Relaxed structures: Al4C3

Biaxial strain was applied to Al4C3 in the (11-20) plane. Positive strain is tensile. The atoms and the rest of the lattice relaxed, so that the only stress is the imposed one.

Al4C3 (R-3m), +1.2% biaxial strain in the (11-20) plane, relaxed in PBE (VASP):
{"group": "C2/m", "cell": {"a": 5.879, "b": 3.334, "c": 8.698, "beta": 103.02}, "sites": [["Al", "4i", 0.1284, 0, 0.3897], ["Al", "4i", 0.2048, 0.5, 0.1197], ["C", "2a", 0, 0, 0], ["C", "4i", 0.2161, 0, 0.6507]]}

Al4C3 (R-3m), +2.4% biaxial strain in the (11-20) plane, relaxed in PBE (VASP):
{"group": "C2/m", "cell": {"a": 5.948, "b": 3.316, "c": 8.801, "beta": 103.02}, "sites": [["Al", "4i", 0.1268, 0, 0.3895], ["Al", "4i", 0.2027, 0.5, 0.1199], ["C", "2a", 0, 0, 0], ["C", "4i", 0.2157, 0, 0.6512]]}

Al4C3 (R-3m), +3.6% biaxial strain in the (11-20) plane, relaxed in PBE (VASP):
{"group": "C2/m", "cell": {"a": 6.018, "b": 3.3, "c": 8.904, "beta": 103.02}, "sites": [["Al", "4i", 0.1253, 0, 0.3891], ["Al", "4i", 0.2002, 0.5, 0.1199], ["C", "2a", 0, 0, 0], ["C", "4i", 0.2156, 0, 0.6518]]}

Al4C3 (R-3m), +3.6% biaxial strain in the (11-20) plane, relaxed in PBEsol (SIESTA):
{"group": "C2/m", "cell": {"a": 6.009, "b": 3.295, "c": 8.898, "beta": 103.01}, "sites": [["Al", "4i", 0.1255, 0, 0.3895], ["Al", "4i", 0.2013, 0.5, 0.1201], ["C", "2a", 0, 0, 0], ["C", "4i", 0.2151, 0, 0.6512]]}

Al4C3 (R-3m), +3.6% biaxial strain in the (11-20) plane, other dimensions held, relaxed in PBE (VASP):
{"group": "C2/m", "cell": {"a": 6.018, "b": 3.354, "c": 8.904, "beta": 103.02}, "sites": [["Al", "4i", 0.1267, 0, 0.3893], ["Al", "4i", 0.2019, 0.5, 0.12], ["C", "2a", 0, 0, 0], ["C", "4i", 0.2161, 0, 0.6514]]}
